Relaxed structures: TiTaAl4

In TiTaAl4, one Al atom in 16 (next to 8 Al and 4 Ti) was replaced by Ga, Cd or Sn. All runs used one cell of 24 atoms, in which the atoms and the lattice relaxed.

TiTaAl4 (I-4m2), relaxed in r2SCAN:
{"group": "I-4m2", "cell": {"a": 3.95, "c": 24.29}, "sites": [["Al", "4e", 0, 0, 0.2505], ["Al", "4e", 0, 0, 0.4123], ["Al", "4f", 0, 0.5, 0.5002], ["Al", "4f", 0, 0.5, 0.6644], ["Ta", "4e", 0, 0, 0.078], ["Ti", "4f", 0, 0.5, 0.1724]]}

TiTaAl4 (I-4m2), relaxed in PBEsol:
{"group": "I-4m2", "cell": {"a": 3.937, "c": 24.256}, "sites": [["Al", "4e", 0, 0, 0.0879], ["Al", "4e", 0, 0, 0.2494], ["Al", "4f", 0, 0.5, 0.0002], ["Al", "4f", 0, 0.5, 0.1644], ["Ta", "4e", 0, 0, 0.4219], ["Ti", "4f", 0, 0.5, 0.6724]]}

Ga substituting for Al (next to 8 Al and 4 Ti) in TiTaAl4 (I-4m2), 1 in 16, relaxed in r2SCAN:
24
Lattice="-3.9482 3.9443 0 -3.9483 -3.9444 0 1.9741 1.9722 12.156" pbc="T T T"
Al -5.923 0 0.003
Al -1.974 0 0.003
Ta -3.948 0 1.89
Ta 0 0 1.896
Al -1.974 -1.972 2.133
Al -1.974 1.972 2.134
Al -5.913 0 3.987
Al -1.984 0 3.987
Ti -3.948 -1.982 4.204
Ti -3.948 1.982 4.204
Al -1.974 -1.972 6.068
Al -3.948 0 6.091
Ga 0 0 6.096
Al -1.974 1.972 6.068
Ti -3.948 1.977 7.956
Ti 0 1.968 7.956
Al -1.986 0 8.167
Al -1.963 3.945 8.167
Al -3.948 0 10.027
Al 0 0 10.023
Ta -1.974 -1.972 10.258
Ta -1.974 1.972 10.257
Al -1.974 -0.001 12.149
Al -1.974 3.945 12.149

Ga substituting for Al (next to 8 Al and 4 Ti) in TiTaAl4 (I-4m2), 1 in 16, relaxed in PBEsol:
24
Lattice="-3.9346 3.93 0 -3.9347 -3.9301 0 1.9674 1.9651 12.1367" pbc="T T T"
Al -5.902 0 0.004
Al -1.967 0 0.004
Ta -3.935 0 1.891
Ta 0 0 1.898
Al -1.967 -1.965 2.136
Al -1.967 1.965 2.136
Al -5.893 0 3.984
Al -1.976 0 3.984
Ti -3.935 -1.975 4.198
Ti -3.935 1.975 4.198
Al -1.967 -1.965 6.057
Al -3.935 0 6.083
Ga 0 0 6.087
Al -1.967 1.965 6.056
Ti -3.934 1.97 7.941
Ti 0 1.96 7.941
Al -1.978 0 8.152
Al -1.957 3.93 8.152
Al -3.935 0 10.004
Al 0 0 10
Ta -1.967 -1.965 10.238
Ta -1.967 1.965 10.238
Al -1.967 -0.001 12.129
Al -1.968 3.931 12.129

Cd substituting for Al (next to 8 Al and 4 Ti) in TiTaAl4 (I-4m2), 1 in 16, relaxed in r2SCAN:
24
Lattice="-3.9512 3.9843 0 -3.951 -3.984 0 1.9755 1.992 12.2044" pbc="T T T"
Al -5.93 0.001 0.003
Al -1.972 -0.001 0.003
Ta -3.951 0 1.899
Ta 0 0 1.896
Al -1.975 -1.992 2.118
Al -1.976 1.992 2.117
Al -5.945 0 3.98
Al -1.957 0.001 3.98
Ti -3.95 -1.927 4.151
Ti -3.952 1.927 4.151
Al -1.975 -1.992 6.092
Al -3.951 0 6.106
Cd 0 0 6.118
Al -1.976 1.992 6.091
Ti -3.951 1.93 8.056
Ti 0 2.054 8.056
Al -1.972 0 8.223
Al -1.979 3.984 8.223
Al -3.951 0 10.102
Al 0 0 10.076
Ta -1.975 -1.992 10.305
Ta -1.976 1.992 10.307
Al -1.978 0.001 12.201
Al -1.973 3.983 12.201

Cd substituting for Al (next to 8 Al and 4 Ti) in TiTaAl4 (I-4m2), 1 in 16, relaxed in PBEsol:
24
Lattice="-3.9352 3.9702 0 -3.9348 -3.9699 0 1.9674 1.985 12.1827" pbc="T T T"
Al -5.906 0.002 0.004
Al -1.964 -0.002 0.004
Ta -3.935 0 1.902
Ta 0 0 1.896
Al -1.967 -1.985 2.123
Al -1.968 1.985 2.122
Al -5.926 0 3.978
Al -1.944 0.001 3.978
Ti -3.934 -1.918 4.145
Ti -3.936 1.919 4.145
Al -1.967 -1.985 6.079
Al -3.935 0 6.098
Cd 0 0 6.11
Al -1.968 1.985 6.078
Ti -3.935 1.921 8.04
Ti 0 2.049 8.04
Al -1.961 0 8.203
Al -1.975 3.97 8.203
Al -3.935 0 10.075
Al 0 0 10.051
Ta -1.967 -1.985 10.28
Ta -1.968 1.985 10.283
Al -1.97 0.001 12.178
Al -1.965 3.969 12.178

Sn substituting for Al (next to 8 Al and 4 Ti) in TiTaAl4 (I-4m2), 1 in 16, relaxed in r2SCAN:
24
Lattice="-3.9648 3.9797 0 -3.9649 -3.9798 0 1.9825 1.9899 12.2467" pbc="T T T"
Al -5.949 -0.001 0.002
Al -1.981 0.001 0.002
Ta -3.965 0 1.875
Ta 0 0 1.887
Al -1.982 -1.99 2.126
Al -1.982 1.99 2.125
Al -5.925 0 3.951
Al -2.005 0 3.951
Ti -3.966 -1.959 4.202
Ti -3.964 1.958 4.202
Al -1.982 -1.99 6.11
Al -3.965 0 6.137
Sn 0 0 6.146
Al -1.982 1.99 6.111
Ti -3.964 1.951 8.054
Ti -0.001 2.029 8.054
Al -2.016 -0.001 8.295
Al -1.949 3.98 8.295
Al -3.965 0 10.145
Al 0 0 10.11
Ta -1.982 -1.99 10.354
Ta -1.982 1.99 10.354
Al -1.982 -0.001 12.236
Al -1.983 3.981 12.236

Sn substituting for Al (next to 8 Al and 4 Ti) in TiTaAl4 (I-4m2), 1 in 16, relaxed in PBEsol:
24
Lattice="-3.9521 3.9666 0 -3.9522 -3.9667 0 1.9761 1.9834 12.2187" pbc="T T T"
Al -5.93 0 0.002
Al -1.974 0 0.002
Ta -3.952 0 1.874
Ta 0 0 1.886
Al -1.976 -1.983 2.125
Al -1.976 1.983 2.124
Al -5.907 0 3.944
Al -1.998 0 3.944
Ti -3.953 -1.953 4.193
Ti -3.951 1.952 4.193
Al -1.976 -1.983 6.095
Al -3.952 0 6.124
Sn 0 0 6.134
Al -1.976 1.983 6.096
Ti -3.951 1.944 8.035
Ti -0.001 2.023 8.035
Al -2.009 -0.001 8.275
Al -1.944 3.967 8.275
Al -3.952 0 10.118
Al 0 0 10.082
Ta -1.976 -1.983 10.326
Ta -1.976 1.983 10.326
Al -1.975 -0.001 12.208
Al -1.977 3.968 12.208
